SrAuCoBi2 (I-4m2)

SrAuCoBi2 was modelled from SrAuCoAs2 (I-4m2; itself made from SrPd2As2 by substitution) by replacing As by Bi.

Method
Structure relaxed by PBEsol in the program VASP. Also run on that structure: TPSS (VASP) and PBE (GPAW).

Computing times, on virtual CPUs of a shared server
Method | k-points | One run
PBEsol (VASP) | 9×9×9 | not given
PBE (GPAW) | 9×9×9 | 9.4 min on 6 CPUs
TPSS (VASP) | 9×9×9 | not given
One run is the wall time to compute the 5-atom cell from scratch, at fixed geometry with those k-points, plus any analysis of its bands, orbitals and charges, which differs between methods.

A machine-learned potential finds that this structure, once disturbed, distorts and gains at least 101 meV per atom. The density of states is a broadened average over interpolated bands, and can be 20% or more from the value at the Fermi level itself. The spins were started parallel, and another order may lie lower.

Properties
Property | Method and value
Formation energy (eV/atom) | PBEsol gives −0.093
Spin moment per atom (μB) | PBEsol gives 0.34, TPSS gives 0.34, PBE gives 0.34
Volume per atom (Å³) | PBEsol gives 25.44
Density of states at E_F (states/eV per atom) | PBEsol gives 0.73, TPSS gives 0.53, PBE gives 0.64

It has no band gap in PBEsol, and the states at the Fermi level are mainly Co d. Local-orbital PBE in the program SIESTA disagrees on the volume per atom, giving 27.39 Å³. The machine-learned potential SevenNet-0 has no result, as it relaxes the crystal to another structure.

Structure
The crystal is tetragonal (I-4m2). Its primitive cell in JSON:
{"lattice_angstrom": [[0.0, -4.3989, 0.0], [-4.3989, 0.0, 0.0], [2.1994, -2.1994, -6.5746]], "species": ["Co", "Bi", "Bi", "Sr", "Au"], "fractional": [[0.25, 0.25, 0.5], [0.6254, 0.3746, 0.7493], [0.3746, 0.6254, 0.2507], [0.0, 0.0, 0.0], [0.75, 0.75, 0.5]]}